Relaxed structures: La3Ag3Si2Ge

Biaxial strain was applied to La3Ag3Si2Ge in the (0001) plane. Positive strain is tensile. The atoms and the rest of the lattice relaxed, so that the only stress is the imposed one.

La3Ag3Si2Ge (P-6), relaxed in r2SCAN (VASP):
{"group": "P-6", "cell": {"a": 7.385, "c": 4.396}, "sites": [["Ag", "3k", 0.4271, 0.3402, 0.5], ["Ge", "1b", 0, 0, 0.5], ["La", "3j", 0.0812, 0.3336, 0], ["Si", "1d", "1/3", "2/3", 0.5], ["Si", "1e", "2/3", "1/3", 0]]}

La3Ag3Si2Ge (P-6), relaxed in PBEsol (VASP):
{"group": "P-6", "cell": {"a": 7.243, "c": 4.367}, "sites": [["Ag", "3k", 0.4279, 0.3399, 0.5], ["Ge", "1b", 0, 0, 0.5], ["La", "3j", 0.0839, 0.334, 0], ["Si", "1d", "1/3", "2/3", 0.5], ["Si", "1e", "2/3", "1/3", 0]]}

La3Ag3Si2Ge (P-6), -1% biaxial strain in the (0001) plane, relaxed in r2SCAN (VASP):
{"group": "P-6", "cell": {"a": 7.312, "c": 4.431}, "sites": [["Ag", "3k", 0.4276, 0.3403, 0.5], ["Ge", "1b", 0, 0, 0.5], ["La", "3j", 0.0825, 0.3337, 0], ["Si", "1d", "1/3", "2/3", 0.5], ["Si", "1e", "2/3", "1/3", 0]]}

La3Ag3Si2Ge (P-6), -1% biaxial strain in the (0001) plane, relaxed in PBEsol (VASP):
{"group": "P-6", "cell": {"a": 7.171, "c": 4.407}, "sites": [["Ag", "3k", 0.4285, 0.34, 0.5], ["Ge", "1b", 0, 0, 0.5], ["La", "3j", 0.0853, 0.334, 0], ["Si", "1d", "1/3", "2/3", 0.5], ["Si", "1e", "2/3", "1/3", 0]]}

La3Ag3Si2Ge (P-6), -0.5% biaxial strain in the (0001) plane, relaxed in r2SCAN (VASP):
{"group": "P-6", "cell": {"a": 7.349, "c": 4.413}, "sites": [["Ag", "3k", 0.4272, 0.3403, 0.5], ["Ge", "1b", 0, 0, 0.5], ["La", "3j", 0.0815, 0.3336, 0], ["Si", "1d", "1/3", "2/3", 0.5], ["Si", "1e", "2/3", "1/3", 0]]}

La3Ag3Si2Ge (P-6), -0.5% biaxial strain in the (0001) plane, relaxed in PBEsol (VASP):
{"group": "P-6", "cell": {"a": 7.207, "c": 4.387}, "sites": [["Ag", "3k", 0.4282, 0.3399, 0.5], ["Ge", "1b", 0, 0, 0.5], ["La", "3j", 0.0846, 0.334, 0], ["Si", "1d", "1/3", "2/3", 0.5], ["Si", "1e", "2/3", "1/3", 0]]}

La3Ag3Si2Ge (P-6), +0.5% biaxial strain in the (0001) plane, relaxed in r2SCAN (VASP):
{"group": "P-6", "cell": {"a": 7.422, "c": 4.378}, "sites": [["Ag", "3k", 0.4268, 0.3401, 0.5], ["Ge", "1b", 0, 0, 0.5], ["La", "3j", 0.0805, 0.3336, 0], ["Si", "1d", "1/3", "2/3", 0.5], ["Si", "1e", "2/3", "1/3", 0]]}

La3Ag3Si2Ge (P-6), +0.5% biaxial strain in the (0001) plane, relaxed in PBEsol (VASP):
{"group": "P-6", "cell": {"a": 7.28, "c": 4.347}, "sites": [["Ag", "3k", 0.4276, 0.3398, 0.5], ["Ge", "1b", 0, 0, 0.5], ["La", "3j", 0.0832, 0.334, 0], ["Si", "1d", "1/3", "2/3", 0.5], ["Si", "1e", "2/3", "1/3", 0]]}

La3Ag3Si2Ge (P-6), +1% biaxial strain in the (0001) plane, relaxed in r2SCAN (VASP):
{"group": "P-6", "cell": {"a": 7.459, "c": 4.361}, "sites": [["Ag", "3k", 0.4265, 0.34, 0.5], ["Ge", "1b", 0, 0, 0.5], ["La", "3j", 0.0798, 0.3336, 0], ["Si", "1d", "1/3", "2/3", 0.5], ["Si", "1e", "2/3", "1/3", 0]]}

La3Ag3Si2Ge (P-6), +1% biaxial strain in the (0001) plane, relaxed in PBEsol (VASP):
{"group": "P-6", "cell": {"a": 7.316, "c": 4.328}, "sites": [["Ag", "3k", 0.4273, 0.3397, 0.5], ["Ge", "1b", 0, 0, 0.5], ["La", "3j", 0.0825, 0.3339, 0], ["Si", "1d", "1/3", "2/3", 0.5], ["Si", "1e", "2/3", "1/3", 0]]}

La3Ag3Si2Ge (P-6), +1% biaxial strain in the (0001) plane, other dimensions held, relaxed in r2SCAN (VASP):
{"group": "P-6", "cell": {"a": 7.459, "c": 4.395}, "sites": [["Ag", "3k", 0.4266, 0.3402, 0.5], ["Ge", "1b", 0, 0, 0.5], ["La", "3j", 0.0801, 0.3336, 0], ["Si", "1d", "1/3", "2/3", 0.5], ["Si", "1e", "2/3", "1/3", 0]]}

La3Ag3Si2Ge (P-6), +1% biaxial strain in the (0001) plane, other dimensions held, relaxed in PBEsol (VASP):
{"group": "P-6", "cell": {"a": 7.316, "c": 4.367}, "sites": [["Ag", "3k", 0.4275, 0.3399, 0.5], ["Ge", "1b", 0, 0, 0.5], ["La", "3j", 0.0829, 0.334, 0], ["Si", "1d", "1/3", "2/3", 0.5], ["Si", "1e", "2/3", "1/3", 0]]}
